Relaxed structures: PbSnS2

Biaxial strain was applied to PbSnS2 in the (001) plane. Positive strain is tensile. Indices refer to the conventional cell of the ordered crystal (Amm2). The atoms and the rest of the lattice relaxed, so that the only stress is the imposed one.

PbSnS2 (Amm2), relaxed in r2SCAN+rVV10 (our DFT code):
{"group": "Amm2", "cell": {"a": 4.147, "b": 4.101, "c": 11.648}, "sites": [["Pb", "2b", 0.5, 0, 0.8797], ["S", "2a", 0, 0, 0.3465], ["S", "2b", 0.5, 0, 0.644], ["Sn", "2a", 0, 0, 0.1298]]}

PbSnS2 (Amm2), relaxed in rVV10 (our DFT code):
{"group": "Amm2", "cell": {"a": 4.242, "b": 4.168, "c": 11.816}, "sites": [["Pb", "2b", 0.5, 0, 0.8776], ["S", "2a", 0, 0, 0.3499], ["S", "2b", 0.5, 0, 0.6416], ["Sn", "2a", 0, 0, 0.1309]]}

PbSnS2 (Amm2), relaxed in LDA (VASP):
{"group": "Amm2", "cell": {"a": 4.091, "b": 4.038, "c": 11.318}, "sites": [["Pb", "2b", 0.5, 0, 0.8825], ["S", "2a", 0, 0, 0.3503], ["S", "2b", 0.5, 0, 0.6399], ["Sn", "2a", 0, 0, 0.1274]]}

PbSnS2 (Amm2), -1% biaxial strain in the (001) plane, relaxed in r2SCAN+rVV10 (our DFT code):
{"group": "Amm2", "cell": {"a": 4.105, "b": 4.06, "c": 11.708}, "sites": [["Pb", "2b", 0.5, 0, 0.8811], ["S", "2a", 0, 0, 0.3448], ["S", "2b", 0.5, 0, 0.6451], ["Sn", "2a", 0, 0, 0.129]]}

PbSnS2 (Amm2), -1% biaxial strain in the (001) plane, relaxed in rVV10 (our DFT code):
{"group": "Amm2", "cell": {"a": 4.2, "b": 4.126, "c": 11.877}, "sites": [["Pb", "2b", 0.5, 0, 0.8789], ["S", "2a", 0, 0, 0.3482], ["S", "2b", 0.5, 0, 0.6428], ["Sn", "2a", 0, 0, 0.1301]]}

PbSnS2 (Amm2), -1% biaxial strain in the (001) plane, relaxed in LDA (VASP):
{"group": "Amm2", "cell": {"a": 4.051, "b": 3.998, "c": 11.384}, "sites": [["Pb", "2b", 0.5, 0, 0.8838], ["S", "2a", 0, 0, 0.3483], ["S", "2b", 0.5, 0, 0.6411], ["Sn", "2a", 0, 0, 0.1267]]}

PbSnS2 (Amm2), -0.5% biaxial strain in the (001) plane, relaxed in r2SCAN+rVV10 (our DFT code):
{"group": "Amm2", "cell": {"a": 4.126, "b": 4.081, "c": 11.677}, "sites": [["Pb", "2b", 0.5, 0, 0.8804], ["S", "2a", 0, 0, 0.3457], ["S", "2b", 0.5, 0, 0.6445], ["Sn", "2a", 0, 0, 0.1294]]}

PbSnS2 (Amm2), -0.5% biaxial strain in the (001) plane, relaxed in rVV10 (our DFT code):
{"group": "Amm2", "cell": {"a": 4.221, "b": 4.147, "c": 11.846}, "sites": [["Pb", "2b", 0.5, 0, 0.8782], ["S", "2a", 0, 0, 0.3491], ["S", "2b", 0.5, 0, 0.6422], ["Sn", "2a", 0, 0, 0.1305]]}

PbSnS2 (Amm2), -0.5% biaxial strain in the (001) plane, relaxed in LDA (VASP):
{"group": "Amm2", "cell": {"a": 4.071, "b": 4.018, "c": 11.349}, "sites": [["Pb", "2b", 0.5, 0, 0.8831], ["S", "2a", 0, 0, 0.3494], ["S", "2b", 0.5, 0, 0.6405], ["Sn", "2a", 0, 0, 0.1271]]}

PbSnS2 (Amm2), +0.5% biaxial strain in the (001) plane, relaxed in r2SCAN+rVV10 (our DFT code):
{"group": "Amm2", "cell": {"a": 4.168, "b": 4.122, "c": 11.622}, "sites": [["Pb", "2b", 0.5, 0, 0.8791], ["S", "2a", 0, 0, 0.3473], ["S", "2b", 0.5, 0, 0.6434], ["Sn", "2a", 0, 0, 0.1302]]}

PbSnS2 (Amm2), +0.5% biaxial strain in the (001) plane, relaxed in rVV10 (our DFT code):
{"group": "Amm2", "cell": {"a": 4.264, "b": 4.189, "c": 11.788}, "sites": [["Pb", "2b", 0.5, 0, 0.8771], ["S", "2a", 0, 0, 0.3506], ["S", "2b", 0.5, 0, 0.6411], ["Sn", "2a", 0, 0, 0.1313]]}

PbSnS2 (Amm2), +0.5% biaxial strain in the (001) plane, relaxed in LDA (VASP):
{"group": "Amm2", "cell": {"a": 4.112, "b": 4.059, "c": 11.284}, "sites": [["Pb", "2b", 0.5, 0, 0.8818], ["S", "2a", 0, 0, 0.3511], ["S", "2b", 0.5, 0, 0.6393], ["Sn", "2a", 0, 0, 0.1277]]}

PbSnS2 (Amm2), +1% biaxial strain in the (001) plane, relaxed in r2SCAN+rVV10 (our DFT code):
{"group": "Amm2", "cell": {"a": 4.188, "b": 4.142, "c": 11.597}, "sites": [["Pb", "2b", 0.5, 0, 0.8785], ["S", "2a", 0, 0, 0.348], ["S", "2b", 0.5, 0, 0.6429], ["Sn", "2a", 0, 0, 0.1306]]}

PbSnS2 (Amm2), +1% biaxial strain in the (001) plane, relaxed in rVV10 (our DFT code):
{"group": "Amm2", "cell": {"a": 4.285, "b": 4.21, "c": 11.76}, "sites": [["Pb", "2b", 0.5, 0, 0.8765], ["S", "2a", 0, 0, 0.3512], ["S", "2b", 0.5, 0, 0.6407], ["Sn", "2a", 0, 0, 0.1316]]}

PbSnS2 (Amm2), +1% biaxial strain in the (001) plane, relaxed in LDA (VASP):
{"group": "Amm2", "cell": {"a": 4.132, "b": 4.079, "c": 11.254}, "sites": [["Pb", "2b", 0.5, 0, 0.8813], ["S", "2a", 0, 0, 0.3519], ["S", "2b", 0.5, 0, 0.6387], ["Sn", "2a", 0, 0, 0.1281]]}

PbSnS2 (Amm2), +1% biaxial strain in the (001) plane, other dimensions held, relaxed in r2SCAN+rVV10 (our DFT code):
{"group": "Amm2", "cell": {"a": 4.188, "b": 4.142, "c": 11.648}, "sites": [["Pb", "2b", 0.5, 0, 0.8781], ["S", "2a", 0, 0, 0.3475], ["S", "2b", 0.5, 0, 0.6436], ["Sn", "2a", 0, 0, 0.1309]]}

PbSnS2 (Amm2), +1% biaxial strain in the (001) plane, other dimensions held, relaxed in rVV10 (our DFT code):
{"group": "Amm2", "cell": {"a": 4.285, "b": 4.21, "c": 11.816}, "sites": [["Pb", "2b", 0.5, 0, 0.8761], ["S", "2a", 0, 0, 0.3507], ["S", "2b", 0.5, 0, 0.6412], ["Sn", "2a", 0, 0, 0.1319]]}

PbSnS2 (Amm2), +1% biaxial strain in the (001) plane, other dimensions held, relaxed in LDA (VASP):
{"group": "Amm2", "cell": {"a": 4.132, "b": 4.079, "c": 11.316}, "sites": [["Pb", "2b", 0.5, 0, 0.8809], ["S", "2a", 0, 0, 0.3513], ["S", "2b", 0.5, 0, 0.6395], ["Sn", "2a", 0, 0, 0.1284]]}
